Relaxed structures: GaAl2Sb3

In GaAl2Sb3, every Al atom was replaced by B or In. Each began in the structure of GaAl2Sb3, and the atoms and the lattice relaxed within its symmetry.

GaB2Sb3 (P3m1), relaxed in PBEsol (VASP):
{"group": "P3m1", "cell": {"a": 3.876, "c": 9.733}, "sites": [["B", "1b", "1/3", "2/3", 0.987], ["B", "1c", "2/3", "1/3", 0.6808], ["Ga", "1a", 0, 0, 0.3391], ["Sb", "1a", 0, 0, 0.6078], ["Sb", "1b", "1/3", "2/3", 0.2207], ["Sb", "1c", "2/3", "1/3", 0.9147]]}
